Relaxed structures: La3Ni2O6

Biaxial strain was applied to La3Ni2O6 in the (001) plane. Positive strain is tensile. The atoms and the rest of the lattice relaxed, so that the only stress is the imposed one.

La3Ni2O6 (I4/mmm), -2.4% biaxial strain in the (001) plane, relaxed in r2SCAN (VASP):
{"group": "I4/mmm", "cell": {"a": 3.837, "c": 19.83}, "sites": [["La", "2a", 0, 0, 0], ["La", "4e", 0, 0, 0.1831], ["Ni", "4e", 0, 0, 0.4173], ["O", "4d", 0, 0.5, 0.25], ["O", "8g", 0, 0.5, 0.0838]]}

La3Ni2O6 (I4/mmm), -2.4% biaxial strain in the (001) plane, relaxed in PBEsol (VASP):
{"group": "I4/mmm", "cell": {"a": 3.805, "c": 19.687}, "sites": [["La", "2a", 0, 0, 0], ["La", "4e", 0, 0, 0.1829], ["Ni", "4e", 0, 0, 0.4203], ["O", "4d", 0, 0.5, 0.25], ["O", "8g", 0, 0.5, 0.0844]]}

La3Ni2O6 (I4/mmm), -1.2% biaxial strain in the (001) plane, relaxed in r2SCAN (VASP):
{"group": "I4/mmm", "cell": {"a": 3.885, "c": 19.659}, "sites": [["La", "2a", 0, 0, 0], ["La", "4e", 0, 0, 0.1834], ["Ni", "4e", 0, 0, 0.4175], ["O", "4d", 0, 0.5, 0.25], ["O", "8g", 0, 0.5, 0.0837]]}

La3Ni2O6 (I4/mmm), -1.2% biaxial strain in the (001) plane, relaxed in PBEsol (VASP):
{"group": "I4/mmm", "cell": {"a": 3.852, "c": 19.513}, "sites": [["La", "2a", 0, 0, 0], ["La", "4e", 0, 0, 0.1832], ["Ni", "4e", 0, 0, 0.4206], ["O", "4d", 0, 0.5, 0.25], ["O", "8g", 0, 0.5, 0.0843]]}

La3Ni2O6 (I4/mmm), +1.2% biaxial strain in the (001) plane, relaxed in r2SCAN (VASP):
{"group": "I4/mmm", "cell": {"a": 3.979, "c": 19.351}, "sites": [["La", "2a", 0, 0, 0], ["La", "4e", 0, 0, 0.1841], ["Ni", "4e", 0, 0, 0.4181], ["O", "4d", 0, 0.5, 0.25], ["O", "8g", 0, 0.5, 0.0834]]}

La3Ni2O6 (I4/mmm), +1.2% biaxial strain in the (001) plane, relaxed in PBEsol (VASP):
{"group": "I4/mmm", "cell": {"a": 3.945, "c": 19.177}, "sites": [["La", "2a", 0, 0, 0], ["La", "4e", 0, 0, 0.1838], ["Ni", "4e", 0, 0, 0.4217], ["O", "4d", 0, 0.5, 0.25], ["O", "8g", 0, 0.5, 0.0838]]}

La3Ni2O6 (I4/mmm), +2.4% biaxial strain in the (001) plane, relaxed in r2SCAN (VASP):
{"group": "I4/mmm", "cell": {"a": 4.026, "c": 19.205}, "sites": [["La", "2a", 0, 0, 0], ["La", "4e", 0, 0, 0.1845], ["Ni", "4e", 0, 0, 0.4185], ["O", "4d", 0, 0.5, 0.25], ["O", "8g", 0, 0.5, 0.0833]]}

La3Ni2O6 (I4/mmm), +2.4% biaxial strain in the (001) plane, relaxed in PBEsol (VASP):
{"group": "I4/mmm", "cell": {"a": 3.992, "c": 19.017}, "sites": [["La", "2a", 0, 0, 0], ["La", "4e", 0, 0, 0.1842], ["Ni", "4e", 0, 0, 0.4224], ["O", "4d", 0, 0.5, 0.25], ["O", "8g", 0, 0.5, 0.0836]]}

La3Ni2O6 (I4/mmm), +2.4% biaxial strain in the (001) plane, other dimensions held, relaxed in r2SCAN (VASP):
{"group": "I4/mmm", "cell": {"a": 4.026, "c": 19.503}, "sites": [["La", "2a", 0, 0, 0], ["La", "4e", 0, 0, 0.1847], ["Ni", "4e", 0, 0, 0.4184], ["O", "4d", 0, 0.5, 0.25], ["O", "8g", 0, 0.5, 0.083]]}

La3Ni2O6 (I4/mmm), +2.4% biaxial strain in the (001) plane, other dimensions held, relaxed in PBEsol (VASP):
{"group": "I4/mmm", "cell": {"a": 3.992, "c": 19.343}, "sites": [["La", "2a", 0, 0, 0], ["La", "4e", 0, 0, 0.1844], ["Ni", "4e", 0, 0, 0.4221], ["O", "4d", 0, 0.5, 0.25], ["O", "8g", 0, 0.5, 0.0834]]}
